Relaxed structures: HfTiSe4

In a sheet of HfTiSe4, every Se atom was replaced by S or Te. Each began in the structure of HfTiSe4, and the atoms and the in-plane lattice relaxed within its symmetry.

A sheet of HfTiSe4, relaxed in optB88-vdW (CP2K):
6
Lattice="6.3541 0 0 0 3.6705 0 0 0 16.1699" pbc="T T F"
Se 2.064 0 6.502
Se 5.35 1.835 6.542
Ti 0 0 8.085
Hf 3.177 1.835 8.085
Se 1.004 1.835 9.628
Se 4.29 0 9.668

A sheet of HfTiS4, relaxed in optB88-vdW (CP2K):
6
Lattice="6.1116 0 0 0 3.5353 0 0 0 15.997" pbc="T T F"
S 1.978 0 6.548
S 5.153 1.768 6.583
Ti 0 0 7.998
Hf 3.056 1.768 7.998
S 4.133 0 9.449
S 0.959 1.768 9.414

A sheet of HfTiTe4, relaxed in r2SCAN (our DFT code):
6
Lattice="6.7773 0 0 0 3.9055 0 0 0 16.4483" pbc="T T F"
Te 2.204 0 6.483
Te 5.701 1.953 6.53
Ti 0 0 8.224
Hf 3.389 1.953 8.224
Te 1.077 1.953 9.918
Te 4.573 0 9.965

A sheet of HfTiTe4, relaxed in optB88-vdW (CP2K):
6
Lattice="6.7754 0 0 0 3.9008 0 0 0 16.4483" pbc="T T F"
Te 2.209 0 6.452
Te 5.693 1.95 6.497
Ti 0 0 8.224
Hf 3.388 1.95 8.224
Te 4.566 0 9.997
Te 1.082 1.95 9.951

A sheet of HfTiS4, held on the lattice of HfTiSe4, relaxed in r2SCAN (our DFT code):
6
Lattice="6.3654 0 0 0 3.6816 0 0 0 16.1699" pbc="T T F"
S 2.058 0 6.712
S 5.368 1.841 6.745
Ti 0 0 8.085
Hf 3.183 1.841 8.085
S 0.997 1.841 9.425
S 4.307 0 9.458

A sheet of HfTiS4, held on the lattice of HfTiSe4, relaxed in PBEsol (our DFT code):
6
Lattice="6.2057 0 0 0 3.5904 0 0 0 16.1699" pbc="T T F"
S 2.001 0 6.681
S 5.239 1.795 6.72
Ti 0 0 8.085
Hf 3.103 1.795 8.085
S 4.205 0 9.489
S 0.967 1.795 9.45

A sheet of HfTiS4, held on the lattice of HfTiSe4, relaxed in optB88-vdW (CP2K):
6
Lattice="6.3433 0 0 0 3.6713 0 0 0 16.1699" pbc="T T F"
S 2.056 0 6.695
S 5.345 1.836 6.726
Ti 0 0 8.085
Hf 3.172 1.836 8.085
S 0.998 1.836 9.444
S 4.287 0 9.475
